Relaxed structures: NaCdSbS3

Films of NaCdSbS3 were cut with (001) or (110) faces. Each has the bulk's composition, and bare surfaces. The in-plane lattice was held at the bulk's, and all atoms relaxed.

NaCdSbS3 (C2/c), relaxed in HSE06 (our DFT code):
{"group": "C2/c", "cell": {"a": 8.267, "b": 8.394, "c": 17.086, "beta": 103.19}, "sites": [["Cd", "4e", 0, 0.134, 0.25], ["Cd", "4e", 0, 0.3752, 0.75], ["Na", "8f", 0.1614, 0.1502, 0.5796], ["S", "8f", 0.0467, 0.4406, 0.8994], ["S", "8f", 0.099, 0.07, 0.4016], ["S", "8f", 0.2491, 0.3248, 0.2409], ["Sb", "8f", 0.1792, 0.3763, 0.0953]]}

NaCdSbS3 (C2/c), relaxed in SOGGA (VASP):
{"group": "C2/c", "cell": {"a": 8.031, "b": 7.979, "c": 16.804, "beta": 102.92}, "sites": [["Cd", "4e", 0, 0.1143, 0.25], ["Cd", "4e", 0, 0.3924, 0.75], ["Na", "8f", 0.1634, 0.1567, 0.5797], ["S", "8f", 0.0537, 0.4378, 0.9051], ["S", "8f", 0.0928, 0.0735, 0.4054], ["S", "8f", 0.249, 0.3301, 0.2408], ["Sb", "8f", 0.1793, 0.3637, 0.0892]]}

The (001) surface of NaCdSbS3 (C2/c), 16.5 Å film, relaxed in HSE06 (our DFT code):
24
Lattice="5.8878 -0.0491 0 -0.0498 5.8878 0 0 0 26.8481" pbc="T T F"
Na 4.216 0.072 6.575
Sb 1.445 2.828 6.658
S 3.868 3.056 6.723
S 1.239 0.407 6.765
S 1.103 3.184 9.049
Cd 4.355 2.866 9.215
Cd 1.414 5.808 9.266
S 4.092 0.237 9.436
S 4.116 3.372 11.715
S 0.949 0.099 11.792
Sb 4.347 5.794 11.847
Na 1.221 2.981 12.081
Na 1.481 5.659 14.768
Sb 4.243 2.797 15.001
S 1.803 2.653 15.056
S 4.474 5.219 15.133
S 4.548 2.466 17.413
Cd 1.288 2.832 17.582
Cd 4.235 5.725 17.633
S 1.599 5.456 17.799
S 1.513 2.346 20.083
S 4.722 5.535 20.125
Sb 1.257 5.812 20.19
Na 4.424 2.631 20.273

The (001) surface of NaCdSbS3 (C2/c), 16.5 Å film, relaxed in PBEsol (our DFT code):
24
Lattice="5.719 0.0001 0 -0.0006 5.719 0 0 0 26.8481" pbc="T T F"
Na 4.094 0.095 6.595
Sb 1.393 2.778 6.686
S 3.847 2.982 6.748
S 1.211 0.326 6.776
S 1.133 3.051 9.11
Cd 4.194 2.859 9.265
Cd 1.36 5.705 9.299
S 4.014 0.208 9.466
S 0.987 0.099 11.839
S 4.032 3.243 11.801
Sb 4.236 5.701 11.927
Na 1.203 2.915 12.113
Na 1.492 5.499 14.735
Sb 4.178 2.714 14.921
S 1.709 2.597 15.009
S 4.382 5.172 15.047
S 4.401 2.488 17.382
Cd 1.335 2.71 17.549
Cd 4.22 5.556 17.583
S 1.562 5.364 17.739
S 1.485 2.37 20.072
S 4.567 5.433 20.1
Sb 1.301 5.637 20.162
Na 4.32 2.601 20.253

The (001) surface of NaCdSbS3 (C2/c), 16.5 Å film, relaxed in r2SCAN (our DFT code):
24
Lattice="5.8277 -0.0213 0 -0.022 5.8277 0 0 0 26.8481" pbc="T T F"
Na 4.171 0.091 6.554
Sb 1.435 2.809 6.634
S 1.233 0.376 6.731
S 3.87 3.034 6.69
S 1.127 3.132 9.052
Cd 4.284 2.893 9.207
Cd 1.381 5.795 9.259
S 4.073 0.226 9.416
S 4.094 3.328 11.735
S 0.964 0.095 11.812
Sb 4.318 5.763 11.857
Na 1.217 2.961 12.083
Na 1.497 5.604 14.765
S 1.773 2.642 15.036
Sb 4.224 2.781 14.991
S 4.449 5.216 15.113
S 4.492 2.489 17.432
Cd 1.334 2.77 17.589
Cd 4.259 5.65 17.641
S 1.588 5.433 17.796
S 1.503 2.361 20.117
S 4.673 5.51 20.158
Sb 1.28 5.756 20.214
Na 4.394 2.625 20.294

The (001) surface of NaCdSbS3 (C2/c), 16.5 Å film, relaxed in SOGGA (VASP):
24
Lattice="5.6624 0.0228 0 0.0221 5.6624 0 0 0 26.8481" pbc="T T F"
Na 4.02 0.192 6.621
Sb 1.343 2.853 6.714
S 1.17 0.398 6.79
S 3.798 3.045 6.77
S 1.111 3.094 9.142
Cd 1.291 0.097 9.32
Cd 4.105 2.953 9.295
S 3.954 0.289 9.502
S 3.974 3.287 11.844
S 0.964 0.16 11.868
Sb 4.16 0.083 11.973
Na 1.172 2.951 12.122
Na 1.53 5.391 14.726
Sb 4.182 2.62 14.875
S 1.716 2.52 14.98
S 4.39 5.078 15.004
S 4.388 2.414 17.346
Cd 1.389 2.583 17.528
Cd 4.259 5.412 17.553
S 1.591 5.248 17.706
S 1.51 2.282 20.058
S 4.566 5.32 20.078
Sb 1.359 5.49 20.134
Na 4.322 2.51 20.227

The (110) surface of NaCdSbS3 (C2/c), 8.5 Å film, relaxed in HSE06 (our DFT code):
36
Lattice="17.1023 -0.0243 0 -0.9304 5.8138 0 0 0 20.8002" pbc="T T F"
S 7.495 0.183 6.531
Sb 7.316 2.522 6.832
S 4.959 2.595 7.014
Cd 4.235 5.166 7.125
Na 1.913 1.89 7.418
S 1.82 4.912 7.396
Na 16.183 4.247 7.82
S 16.267 1.222 7.933
S 13.228 3.61 8.295
Cd 13.855 1.04 8.42
S 11.431 0.129 8.637
Sb 10.904 3.592 8.812
Na 8.427 0.011 9.246
S 7.6 2.955 9.45
Cd 5.054 2.331 9.799
S 4.531 5.55 9.788
S 2.569 2.501 10.146
Sb 2.133 4.912 10.185
Sb 16.805 1.33 10.615
S 16.369 3.742 10.654
S 14.407 0.692 11.013
Cd 13.885 3.912 11.001
S 11.339 3.287 11.35
Na 11.442 0.418 11.555
Sb 8.034 2.651 11.988
S 8.438 0.3 12.163
Cd 5.083 5.202 12.381
S 5.71 2.632 12.505
S 2.671 5.02 12.867
Na 2.755 1.996 12.981
S 0.016 1.355 13.404
Na -0.077 4.377 13.382
Cd 14.704 1.077 13.676
S 13.979 3.648 13.786
Sb 11.622 3.72 13.968
S 12.374 0.246 14.269

The (110) surface of NaCdSbS3 (C2/c), 8.5 Å film, relaxed in PBEsol (our DFT code):
36
Lattice="16.9031 0.0035 0 -0.9104 5.646 0 0 0 20.8002" pbc="T T F"
S 7.456 0.147 6.532
Sb 7.298 2.512 6.866
S 4.931 2.518 7.135
Cd 4.213 5.096 7.187
Na 1.916 1.865 7.41
S 1.807 4.78 7.423
Na 15.972 4.121 7.799
S 16.093 1.208 7.92
S 13.077 3.546 8.317
Cd 13.692 0.967 8.414
S 11.241 0.19 8.571
Sb 10.705 3.455 8.761
Na 8.333 0.069 9.288
S 7.61 2.908 9.486
S 4.534 5.375 9.812
Cd 5.027 2.342 9.852
S 2.508 2.355 10.162
Sb 2.071 4.799 10.197
Sb 16.656 1.295 10.603
S 16.22 3.74 10.638
Cd 13.7 3.752 10.948
S 14.194 0.72 10.988
S 11.117 3.186 11.314
Na 11.305 0.379 11.512
Sb 8.022 2.64 12.039
S 8.397 0.258 12.229
Cd 5.035 5.127 12.387
S 5.65 2.548 12.483
S 2.635 4.886 12.88
Na 2.755 1.973 13.001
S 0.017 1.311 13.377
Na -0.092 4.226 13.39
Cd 14.515 0.998 13.614
S 13.796 3.576 13.665
Sb 11.43 3.582 13.934
S 12.182 0.301 14.268

The (110) surface of NaCdSbS3 (C2/c), 8.5 Å film, relaxed in r2SCAN (our DFT code):
36
Lattice="17.1452 -0.0165 0 -0.9302 5.753 0 0 0 20.8002" pbc="T T F"
S 7.523 0.16 6.53
Sb 7.337 2.51 6.824
S 4.969 2.554 7.043
Cd 4.238 5.15 7.139
Na 1.931 1.88 7.408
S 1.819 4.855 7.392
Na 16.214 4.204 7.803
S 16.317 1.227 7.905
S 13.269 3.598 8.289
Cd 13.901 0.999 8.403
S 11.439 0.153 8.613
Sb 10.923 3.547 8.78
Na 8.451 0.037 9.259
S 7.651 2.936 9.46
Cd 5.084 2.346 9.815
S 4.568 5.472 9.797
S 2.576 2.431 10.152
Sb 2.138 4.853 10.193
Sb 16.85 1.333 10.607
S 16.413 3.755 10.648
S 14.42 0.715 11.003
Cd 13.905 3.84 10.985
S 11.338 3.25 11.34
Na 11.468 0.396 11.541
Sb 8.065 2.639 12.02
S 8.479 0.28 12.188
Cd 5.087 5.188 12.397
S 5.719 2.588 12.511
S 2.672 4.959 12.895
Na 2.774 1.982 12.997
S 0.024 1.347 13.408
Na -0.087 4.323 13.392
Cd 14.751 1.036 13.661
S 14.019 3.633 13.757
Sb 11.652 3.677 13.976
S 12.396 0.273 14.27

The (110) surface of NaCdSbS3 (C2/c), 8.5 Å film, relaxed in SOGGA (VASP):
36
Lattice="16.7931 0.0077 0 -0.903 5.5904 0 0 0 20.8002" pbc="T T F"
S 7.462 0.157 6.559
Sb 7.304 2.521 6.917
S 4.933 2.502 7.167
Cd 4.213 5.082 7.208
Na 1.926 1.862 7.406
S 1.808 4.742 7.431
Na 15.878 4.071 7.806
S 16.011 1.196 7.933
S 12.992 3.519 8.298
Cd 13.607 0.936 8.4
S 11.145 0.196 8.543
Sb 10.612 3.403 8.729
Na 8.282 0.092 9.323
S 7.596 2.899 9.528
S 4.521 5.325 9.827
Cd 4.998 2.357 9.881
S 2.47 2.331 10.162
Sb 2.041 4.78 10.196
Sb 16.566 1.259 10.604
S 16.138 3.707 10.638
Cd 13.609 3.682 10.919
S 14.086 0.714 10.973
S 11.011 3.14 11.272
Na 11.229 0.357 11.477
Sb 7.995 2.636 12.071
S 8.366 0.253 12.257
Cd 5.001 5.103 12.4
S 5.615 2.52 12.502
S 2.597 4.843 12.867
Na 2.729 1.968 12.994
S 0.006 1.29 13.37
Na -0.111 4.169 13.394
Cd 14.394 0.957 13.592
S 13.674 3.537 13.633
Sb 11.303 3.518 13.883
S 12.048 0.292 14.241
